Relaxed structures: Cu2HgSiS4

In Cu2HgSiS4, one Cu atom in 8 was replaced by V or Ru. All runs used one cell of 32 atoms, in which the atoms and the lattice relaxed.

Cu2HgSiS4 (Pmn21), relaxed in r2SCAN+rVV10:
{"group": "Pmn2_1", "cell": {"a": 7.576, "b": 6.411, "c": 6.246}, "sites": [["Cu", "4b", 0.249, 0.1737, 0.9983], ["Hg", "2a", 0, 0.3474, 0.4932], ["S", "2a", 0, 0.3563, 0.0883], ["S", "2a", 0, 0.712, 0.6632], ["S", "4b", 0.2234, 0.8412, 0.1355], ["Si", "2a", 0, 0.6811, 0.0044]]}

Cu2HgSiS4 (Pmn21), relaxed in HSEsol:
{"group": "Pmn2_1", "cell": {"a": 7.541, "b": 6.429, "c": 6.221}, "sites": [["Cu", "4b", 0.2485, 0.1737, 0.9981], ["Hg", "2a", 0, 0.3483, 0.4965], ["S", "2a", 0, 0.3592, 0.093], ["S", "2a", 0, 0.7073, 0.6627], ["S", "4b", 0.2243, 0.8394, 0.1319], ["Si", "2a", 0, 0.6799, 0.0043]]}

V substituting for Cu in Cu2HgSiS4 (Pmn21), 1 in 8, spin-polarized, relaxed in r2SCAN:
32
Lattice="0.0555 6.2952 6.2303 0.1481 -6.5038 6.4457 7.768 -0.1591 6.4621" pbc="T T T"
S 0.098 1.765 2.1
Cu 2.105 1.023 2.929
S 1.885 1.114 5.194
S 3.752 -1.836 5.426
S 0.141 -2.302 6.009
Si 0.132 1.911 6.143
Si 0.21 -4.411 6.435
Cu 5.711 -1.173 6.439
Hg 4.047 2.153 6.433
V 1.81 -0.764 6.711
S 0.403 1.015 8.054
S 2.115 5.11 8.587
S 5.583 -1.11 8.706
S 4.205 -4.325 9.01
S 2.192 -1.425 9.011
S 3.994 2.135 8.98
Cu 2.196 0.864 9.543
Si 3.816 4.247 9.468
Si 4.055 -2.254 9.606
Cu 5.894 0.978 9.591
Hg 7.54 -2.841 9.761
S 4.05 -2.056 11.757
S 1.953 0.849 11.842
S 6.15 0.774 11.837
S 6.299 -5.566 11.969
S 7.757 3.878 12.301
Cu 2.097 -1.317 12.73
Hg 4.088 2.106 12.694
Cu 5.932 -1.348 12.83
S 5.711 -1.273 15.153
Cu 6.285 1.019 15.874
Hg 7.562 -2.654 16.206

V substituting for Cu in Cu2HgSiS4 (Pmn21), 1 in 8, spin-polarized, relaxed in PBEsol:
32
Lattice="0.0576 6.2418 6.1572 0.1577 -6.4457 6.3671 7.7022 -0.1611 6.393" pbc="T T T"
S 0.132 1.744 2.08
Cu 2.109 1.004 2.91
S 1.9 1.07 5.154
S 3.681 -1.772 5.411
S 0.169 -2.211 5.959
Si 0.138 1.907 6.073
Si 0.24 -4.363 6.33
Cu 5.654 -1.161 6.368
Hg 4.032 2.13 6.362
V 1.765 -0.747 6.661
S 0.413 0.946 7.962
S 2.048 5.067 8.483
S 5.578 -1.074 8.606
S 4.187 -4.312 8.889
S 2.163 -1.421 8.89
S 3.981 2.104 8.883
Cu 2.201 0.833 9.383
Si 3.761 4.222 9.363
Si 4.053 -2.235 9.482
Cu 5.877 0.996 9.482
Hg 7.463 -2.884 9.687
S 4.014 -2.035 11.641
S 1.983 0.834 11.667
S 6.087 0.762 11.704
S 6.251 -5.534 11.821
S 7.684 3.879 12.157
Hg 4.069 2.132 12.528
Cu 2.082 -1.287 12.576
Cu 5.884 -1.328 12.678
S 5.677 -1.246 14.973
Cu 6.22 0.972 15.693
Hg 7.475 -2.664 16.017

V substituting for Cu in Cu2HgSiS4 (Pmn21), 1 in 8, spin-polarized, relaxed in r2SCAN+rVV10:
32
Lattice="0.0553 6.2496 6.1994 0.1594 -6.4686 6.4256 7.7396 -0.171 6.4434" pbc="T T T"
S 0.107 1.748 2.087
Cu 2.104 1.01 2.909
S 1.888 1.103 5.167
S 3.733 -1.824 5.413
S 0.153 -2.28 5.98
Si 0.141 1.901 6.119
Si 0.224 -4.385 6.407
Cu 5.688 -1.179 6.418
Hg 4.031 2.117 6.408
V 1.815 -0.758 6.696
S 0.417 1.005 8.027
S 2.086 5.055 8.549
S 5.57 -1.108 8.676
S 3.991 2.101 8.945
S 4.208 -4.322 8.976
S 2.179 -1.445 8.981
Si 3.794 4.207 9.429
Cu 2.202 0.836 9.502
Si 4.047 -2.256 9.574
Cu 5.887 0.972 9.564
Hg 7.502 -2.831 9.735
S 4.043 -2.058 11.72
S 6.137 0.747 11.797
S 1.966 0.831 11.788
S 6.288 -5.552 11.925
S 7.726 3.849 12.259
Hg 4.089 2.085 12.642
Cu 2.1 -1.317 12.682
Cu 5.918 -1.362 12.788
S 5.696 -1.276 15.093
Cu 6.275 0.991 15.817
Hg 7.52 -2.665 16.158

V substituting for Cu in Cu2HgSiS4 (Pmn21), 1 in 8, spin-polarized, relaxed in HSEsol:
32
Lattice="0.0743 6.276 6.1795 0.1121 -6.5003 6.4104 7.6689 -0.1349 6.41" pbc="T T T"
S 0.079 1.785 2.094
Cu 2.077 1.028 2.902
S 1.876 1.114 5.167
S 3.69 -1.86 5.391
S 0.127 -2.32 5.935
Si 0.119 1.903 6.094
Si 0.166 -4.398 6.402
Cu 5.637 -1.161 6.392
Hg 3.977 2.174 6.361
V 1.777 -0.76 6.671
S 0.367 1.008 7.994
S 2.103 5.099 8.527
S 5.526 -1.141 8.662
S 4.118 -4.308 8.922
S 3.94 2.14 8.87
S 2.151 -1.398 8.961
Si 3.795 4.225 9.396
Si 3.988 -2.266 9.544
Cu 2.149 0.906 9.496
Cu 5.804 0.954 9.51
Hg 7.489 -2.781 9.675
S 3.993 -2.072 11.679
S 1.925 0.845 11.781
S 6.045 0.794 11.755
S 6.165 -5.535 11.908
S 7.664 3.874 12.167
Cu 2.05 -1.325 12.64
Hg 4.015 2.108 12.591
Cu 5.852 -1.318 12.762
S 5.649 -1.289 15.08
Cu 6.175 1.003 15.778
Hg 7.52 -2.631 16.066

V substituting for Cu in Cu2HgSiS4 (Pmn21), 1 in 8, spin-polarized, relaxed in HSE06:
32
Lattice="0.0732 6.3673 6.255 0.1 -6.5863 6.4802 7.7573 -0.1258 6.4746" pbc="T T T"
S 0.071 1.811 2.112
Cu 2.102 1.053 2.941
S 1.88 1.138 5.239
S 3.733 -1.9 5.43
S 0.114 -2.375 6.018
Si 0.111 1.921 6.165
Hg 4.032 2.233 6.428
Si 0.154 -4.459 6.481
Cu 5.696 -1.175 6.458
V 1.792 -0.777 6.734
S 0.351 1.032 8.076
S 2.163 5.189 8.63
S 5.562 -1.156 8.76
S 4.149 -4.332 9.021
S 3.968 2.198 8.964
S 2.17 -1.409 9.061
Si 3.847 4.291 9.501
Si 4.017 -2.281 9.641
Cu 2.152 0.944 9.606
Cu 5.855 0.973 9.606
Hg 7.598 -2.782 9.772
S 4.028 -2.095 11.787
S 6.113 0.827 11.884
S 1.921 0.878 11.928
S 6.23 -5.585 12.049
S 7.752 3.91 12.301
Hg 4.051 2.137 12.735
Cu 2.063 -1.341 12.781
Cu 5.908 -1.324 12.898
S 5.702 -1.312 15.263
Cu 6.233 1.042 15.954
Hg 7.606 -2.659 16.24

Ru substituting for Cu in Cu2HgSiS4 (Pmn21), 1 in 8, spin-polarized, relaxed in r2SCAN:
32
Lattice="0.0094 6.4824 6.2947 -0.0015 -6.4725 6.2844 7.6294 0.0113 6.2944" pbc="T T T"
Cu 1.922 1.141 3.127
S 3.884 -1.889 5.246
S 1.701 1.1 5.406
S 0.009 4.181 5.761
Ru 1.875 -1.12 6.253
Cu 5.745 -1.105 6.315
Hg 3.816 2.267 6.334
S 0.018 1.85 8.4
S 7.626 1.886 8.406
S 2.117 -1.013 8.647
S 5.505 -1.013 8.598
S 2.132 5.453 8.606
S 3.831 -4.145 8.894
S 3.829 2.324 8.878
Hg 7.617 -2.267 9.432
Si 3.821 -2.054 9.434
Si 3.843 4.414 9.393
Hg 0.005 -2.254 9.495
Cu 1.94 1.143 9.465
Cu 5.725 1.133 9.458
S 3.825 -1.848 11.57
S 5.913 -5.452 11.726
S 1.698 1.039 11.742
S 5.933 1.061 11.741
S 7.559 -2.342 11.984
Si 7.604 -4.423 12.548
Cu 1.911 -1.108 12.604
Cu 5.737 -1.087 12.588
Si 7.625 2.099 12.56
Hg 3.793 2.272 12.643
S 5.534 -1.018 14.869
Cu 5.732 1.125 15.733

Ru substituting for Cu in Cu2HgSiS4 (Pmn21), 1 in 8, spin-polarized, relaxed in PBEsol:
32
Lattice="0.0103 6.4324 6.239 -0.0066 -6.4213 6.2275 7.5521 0.0154 6.2355" pbc="T T T"
S 0.004 1.855 2.121
Cu 1.908 1.121 3.113
S 3.81 -1.844 5.236
S 1.708 1.047 5.364
S 0.007 4.168 5.706
Ru 1.842 -1.104 6.202
Cu 5.677 -1.092 6.249
Hg 3.773 2.275 6.274
S 0.016 1.82 8.35
S 2.074 -0.983 8.521
S 5.465 -0.988 8.507
S 2.09 5.423 8.52
S 3.786 -4.139 8.809
S 3.792 2.283 8.798
Hg 7.535 -2.261 9.339
Si 3.776 -2.039 9.335
Si 3.802 4.38 9.312
Hg 0.014 -2.241 9.407
Cu 1.923 1.126 9.379
Cu 5.669 1.124 9.369
S 3.785 -1.813 11.478
S 5.831 -5.411 11.613
S 1.699 1.017 11.628
S 5.85 1.047 11.626
S 7.5 -2.28 11.874
Si 7.528 -4.378 12.433
Si 7.55 2.081 12.447
Cu 1.884 -1.097 12.49
Cu 5.687 -1.069 12.472
Hg 3.747 2.276 12.526
S 5.492 -0.995 14.73
Cu 5.668 1.114 15.593

Ru substituting for Cu in Cu2HgSiS4 (Pmn21), 1 in 8, spin-polarized, relaxed in r2SCAN+rVV10:
32
Lattice="0.0104 6.4477 6.2752 -0.004 -6.437 6.264 7.5932 0.0138 6.2736" pbc="T T T"
Cu 1.914 1.137 3.118
S 3.868 -1.877 5.229
S 1.697 1.092 5.384
S 0.01 4.166 5.742
Ru 1.866 -1.116 6.235
Cu 5.716 -1.098 6.3
Hg 3.797 2.253 6.316
S 0.018 1.837 8.375
S 7.591 1.877 8.38
S 2.1 -1.002 8.616
S 5.482 -1.001 8.567
S 2.118 5.429 8.575
S 3.812 2.306 8.847
S 3.812 -4.128 8.865
Hg 7.583 -2.25 9.403
Si 3.801 -2.042 9.403
Cu 1.931 1.142 9.438
Cu 5.7 1.131 9.431
Si 3.826 4.391 9.361
Hg 0.003 -2.24 9.469
S 3.806 -1.833 11.534
S 5.878 -5.424 11.684
S 1.693 1.031 11.701
S 5.898 1.057 11.701
S 7.519 -2.321 11.943
Si 7.564 -4.397 12.506
Cu 5.708 -1.078 12.549
Si 7.589 2.091 12.52
Cu 1.901 -1.103 12.566
Hg 3.77 2.259 12.607
S 5.511 -1.007 14.816
Cu 5.706 1.122 15.685

Ru substituting for Cu in Cu2HgSiS4 (Pmn21), 1 in 8, spin-polarized, relaxed in HSEsol:
32
Lattice="0.0069 6.463 6.2451 -0.0018 -6.4549 6.2366 7.5557 0.0092 6.244" pbc="T T T"
Cu 1.906 1.136 3.106
S 3.837 -1.913 5.211
S 1.699 1.098 5.386
S 0.005 4.154 5.679
Ru 1.849 -1.119 6.218
Cu 5.689 -1.105 6.268
Hg 3.786 2.264 6.266
S 0.015 1.875 8.34
S 7.553 1.908 8.345
S 5.463 -1.021 8.547
S 2.083 -1.017 8.6
S 2.095 5.426 8.555
S 3.79 -4.123 8.789
S 3.79 2.327 8.776
Hg 7.544 -2.26 9.338
Si 3.801 4.391 9.323
Si 3.781 -2.06 9.358
Cu 1.92 1.146 9.397
Cu 5.665 1.13 9.385
S 3.787 -1.877 11.483
S 5.847 -5.43 11.655
S 1.695 1.043 11.672
S 5.866 1.059 11.666
S 7.484 -2.35 11.857
Si 7.535 -4.402 12.451
Cu 1.886 -1.112 12.506
Cu 5.681 -1.088 12.498
Si 7.554 2.097 12.461
Hg 3.768 2.261 12.521
S 5.487 -1.024 14.773
Hg 7.555 -2.243 15.643
Cu 5.668 1.126 15.615

Ru substituting for Cu in Cu2HgSiS4 (Pmn21), 1 in 8, spin-polarized, relaxed in HSE06:
32
Lattice="0.0035 6.5524 6.3157 0.0002 -6.545 6.308 7.6433 0.0057 6.3141" pbc="T T T"
Cu 1.927 1.15 3.141
S 3.88 -1.948 5.253
S 1.708 1.126 5.458
Ru 1.87 -1.133 6.286
Cu 5.755 -1.129 6.339
Hg 3.836 2.302 6.331
S 0.012 1.908 8.419
S 7.64 1.934 8.423
S 5.518 -1.051 8.655
S 2.115 -1.045 8.71
S 2.125 5.488 8.663
S 3.834 -4.16 8.889
S 3.833 2.38 8.873
Hg 7.63 -2.304 9.448
Si 3.841 4.45 9.427
Si 3.824 -2.089 9.464
Cu 5.728 1.143 9.489
Cu 1.941 1.162 9.501
S 3.829 -1.909 11.597
S 5.929 -5.503 11.798
S 1.705 1.068 11.814
S 5.944 1.08 11.807
S 7.574 -2.407 11.997
S 7.643 4.195 12.055
Si 7.625 -4.469 12.592
Cu 1.905 -1.129 12.647
Cu 5.746 -1.108 12.64
Si 7.64 2.122 12.6
Hg 3.815 2.298 12.661
S 5.539 -1.051 14.95
Hg 7.639 -2.287 15.815
Cu 5.731 1.14 15.791
